Ca2Zn5O7 (R3m)

This crystal was modelled from Mg2Zn5O7 (R3m; itself made from ZnO by substitution) by replacing Mg by Ca.

We optimised the atoms and lattice with plane-wave PBE in VASP, keeping the symmetry. For comparison we relaxed it with the machine-learned potential MACE-MPA-0.

Computing times, on virtual CPUs of a shared server
Method | k-points | One run
PBE (VASP) | 8×8×8 | 3.2 min on 4 CPUs
MACE-MPA-0 | n/a | under 1 s on 1 CPU
One run is the wall time to compute the 14-atom cell from scratch, at fixed geometry with those k-points, plus any analysis of its bands, orbitals and charges, which differs between methods.

data_Ca2Zn5O7
_symmetry_space_group_name_H-M 'R3m'
_symmetry_Int_Tables_number 160
_cell_length_a 3.394
_cell_length_b 3.394
_cell_length_c 58.35
_cell_angle_alpha 90
_cell_angle_beta 90
_cell_angle_gamma 120
loop_
_atom_site_label
_atom_site_fract_x
_atom_site_fract_y
_atom_site_fract_z
O1 0 0 0.324
O2 0 0 0.6026
O3 0 0 0.8915
O4 0 0 0.1802
O5 0 0 0.4683
O6 0 0 0.747
O7 0 0 0.0359
Ca1 0 0 0.2847
Ca2 0 0 0.429
Zn1 0 0 0.0017
Zn2 0 0 0.5687
Zn3 0 0 0.8573
Zn4 0 0 0.1461
Zn5 0 0 0.713

Ca has 4 O at 2.16 to 2.29 Å; Zn has 4 O at 1.98 to 2.06 Å.

At 0 K, MACE-MPA-0 finds a vibration that is very soft or unstable.

Band gap (eV): PBE gives 1.07
Formation energy (eV/atom): PBE gives −1.759, MACE-MPA-0 gives −1.884
Volume per atom (Å³): PBE gives 13.86, MACE-MPA-0 gives 13.98
Harmonic-mean electron mass (m_e): PBE gives 0.225
Harmonic-mean hole mass (m_e): PBE gives 0.91

In PBE the gap is direct; the valence edge is mainly O p; the conduction edge is mainly Zn s and O s.